Crystal record: AlSnS2 (I4/mcm)

The starting structure is a calculated one from the Alexandria database (agm005766500).

r2SCAN: meta-GGA DFT (our DFT code), gave the structure
PBEsol: plane-wave DFT (our DFT code), relaxed for itself
MACE-MPA-0: machine-learned potential, relaxed for itself
TM: meta-GGA DFT (VASP), relaxed for itself

Computing times, on virtual CPUs of a shared AMD EPYC server
Method | k-points | One run
r2SCAN (our DFT code) | 7×7×7 | 37 s on 1 CPU
r2SCAN (GPAW) | 7×7×7 | not given
PBEsol (our DFT code) | 7×7×7 | 20 s on 1 CPU
revTPSS (VASP) | 7×7×7 | not given
TM (VASP) | 7×7×7 | not given
HSE06 (our DFT code) | 6×6×6 | 44 s on 4 CPUs
MACE-MPA-0 | n/a | under 1 s on 1 CPU
One run is the wall time to compute the 8-atom cell from scratch, at fixed geometry with those k-points, plus any analysis of its bands, orbitals and charges, which differs between methods.

The formation energy's elemental references include the S8 molecule. TM is Tao and Mo's meta-GGA, which comes from an expansion of the density matrix. The density of states is a broadened average over interpolated bands, and can be 20% or more from the value at the Fermi level itself.

The crystal is tetragonal (I4/mcm). Its primitive cell in POSCAR format:
AlSnS2
1.0
-3.9589 3.9589 3.0386
3.9589 -3.9589 3.0386
3.9589 3.9589 -3.0386
Al S Sn
2 4 2
Direct
0.25 0.75 0.5
0.75 0.25 0.5
0.1517 0.6517 0.8034
0.8483 0.3483 0.1966
0.6517 0.8483 0.5
0.3483 0.1517 0.5
0.5 0.5 0
0 0 0

At 0 K, r2SCAN finds no imaginary vibration at the zone centre, though MACE-MPA-0 finds it unstable, with imaginary vibration in a supercell of 64 atoms (down to 55i cm⁻¹).

Formation energy (eV/atom): r2SCAN gives −0.818, PBEsol gives −0.734, MACE-MPA-0 gives −0.742, TM gives −0.756
Volume per atom (Å³): r2SCAN gives 23.81, PBEsol gives 22.98, MACE-MPA-0 gives 23.87, TM gives 22.93
Bulk modulus (GPa): PBEsol gives 43, MACE-MPA-0 gives 34
Density of states within 0.4 eV of E_F (states/eV per atom): r2SCAN gives 0.30, PBEsol gives 0.30, TM gives 0.31

It has no band gap in r2SCAN, and the states at the Fermi level are mainly Sn p. It has none in HSE06 either.